Relaxed structures: CoFe

Films of CoFe with (110) faces were cut to different thicknesses. Each has the bulk's composition, and bare surfaces. The in-plane lattice was held at the bulk's, and all atoms relaxed.

The (110) surface of CoFe (Pm-3m), 4.0 Å film, spin-polarized, relaxed in PBEsol (VASP):
4
Lattice="2.7971 0 0 0 3.9558 0 0 0 14.9791" pbc="T T F"
Fe 1.399 0 6.501
Co 0 1.978 6.612
Co 0 0 8.367
Fe 1.399 1.978 8.478

The (110) surface of CoFe (Pm-3m), 4.0 Å film, spin-polarized, relaxed in LDA (our DFT code):
4
Lattice="2.7635 0 0 0 3.9082 0 0 0 14.9791" pbc="T T F"
Fe 1.382 0 6.51
Co 0 1.954 6.623
Co 0 0 8.356
Fe 1.382 1.954 8.469

The (110) surface of CoFe (Pm-3m), 4.0 Å film, spin-polarized, relaxed in r2SCAN (our DFT code):
4
Lattice="2.8396 0 0 0 4.0158 0 0 0 14.9791" pbc="T T F"
Fe 1.42 0 6.496
Co 0 2.008 6.588
Co 0 0 8.391
Fe 1.42 2.008 8.483

The (110) surface of CoFe (Pm-3m), 5.9 Å film, spin-polarized, relaxed in PBEsol (VASP):
6
Lattice="2.7971 0 0 0 3.9558 0 0 0 16.9583" pbc="T T F"
Fe 1.399 0 6.484
Co 0 1.978 6.589
Co 0 0 8.479
Fe 1.399 1.978 8.479
Co 0 1.978 10.369
Fe 1.399 0 10.474

The (110) surface of CoFe (Pm-3m), 5.9 Å film, spin-polarized, relaxed in LDA (our DFT code):
6
Lattice="2.7635 0 0 0 3.9082 0 0 0 16.9583" pbc="T T F"
Fe 1.382 0 6.511
Co 0 1.954 6.61
Co 0 0 8.479
Fe 1.382 1.954 8.479
Co 0 1.954 10.349
Fe 1.382 0 10.447

The (110) surface of CoFe (Pm-3m), 5.9 Å film, spin-polarized, relaxed in r2SCAN (our DFT code):
6
Lattice="2.8396 0 0 0 4.0158 0 0 0 16.9583" pbc="T T F"
Fe 1.42 0 6.485
Co 0 2.008 6.548
Co 0 0 8.479
Fe 1.42 2.008 8.479
Co 0 2.008 10.41
Fe 1.42 0 10.473

The (110) surface of CoFe (Pm-3m), 7.9 Å film, spin-polarized, relaxed in PBEsol (VASP):
8
Lattice="2.7971 0 0 0 3.9558 0 0 0 18.9374" pbc="T T F"
Fe 1.399 0 6.473
Co 0 1.978 6.609
Co 0 0 8.465
Fe 1.399 1.978 8.475
Fe 1.399 0 10.462
Co 0 1.978 10.472
Co 0 0 12.328
Fe 1.399 1.978 12.465

The (110) surface of CoFe (Pm-3m), 7.9 Å film, spin-polarized, relaxed in LDA (our DFT code):
8
Lattice="2.7635 0 0 0 3.9082 0 0 0 18.9374" pbc="T T F"
Fe 1.382 0 6.51
Co 0 1.954 6.64
Co 0 0 8.474
Fe 1.382 1.954 8.488
Fe 1.382 0 10.449
Co 0 1.954 10.463
Co 0 0 12.298
Fe 1.382 1.954 12.427

The (110) surface of CoFe (Pm-3m), 7.9 Å film, spin-polarized, relaxed in r2SCAN (our DFT code):
8
Lattice="2.8396 0 0 0 4.0158 0 0 0 18.9374" pbc="T T F"
Fe 1.42 0 6.47
Co 0 2.008 6.546
Co 0 0 8.467
Fe 1.42 2.008 8.455
Fe 1.42 0 10.482
Co 0 2.008 10.471
Co 0 0 12.391
Fe 1.42 2.008 12.467

The (110) surface of CoFe (Pm-3m), 9.9 Å film, spin-polarized, relaxed in PBEsol (VASP):
10
Lattice="2.7971 0 0 0 3.9558 0 0 0 20.9166" pbc="T T F"
Fe 1.399 0 6.468
Co 0 1.978 6.609
Co 0 0 8.47
Fe 1.399 1.978 8.468
Fe 1.399 0 10.458
Co 0 1.978 10.458
Co 0 0 12.446
Fe 1.399 1.978 12.448
Co 0 1.978 14.307
Fe 1.399 0 14.449

The (110) surface of CoFe (Pm-3m), 9.9 Å film, spin-polarized, relaxed in LDA (our DFT code):
10
Lattice="2.7635 0 0 0 3.9082 0 0 0 20.9166" pbc="T T F"
Fe 1.382 0 6.518
Co 0 1.954 6.652
Co 0 0 8.491
Fe 1.382 1.954 8.495
Fe 1.382 0 10.458
Co 0 1.954 10.458
Co 0 0 12.425
Fe 1.382 1.954 12.421
Co 0 1.954 14.265
Fe 1.382 0 14.399

The (110) surface of CoFe (Pm-3m), 9.9 Å film, spin-polarized, relaxed in r2SCAN (our DFT code):
10
Lattice="2.8396 0 0 0 4.0158 0 0 0 20.9166" pbc="T T F"
Fe 1.42 0 6.451
Co 0 2.008 6.546
Fe 1.42 2.008 8.445
Co 0 0 8.462
Fe 1.42 0 10.458
Co 0 2.008 10.458
Co 0 0 12.454
Fe 1.42 2.008 12.472
Co 0 2.008 14.37
Fe 1.42 0 14.465
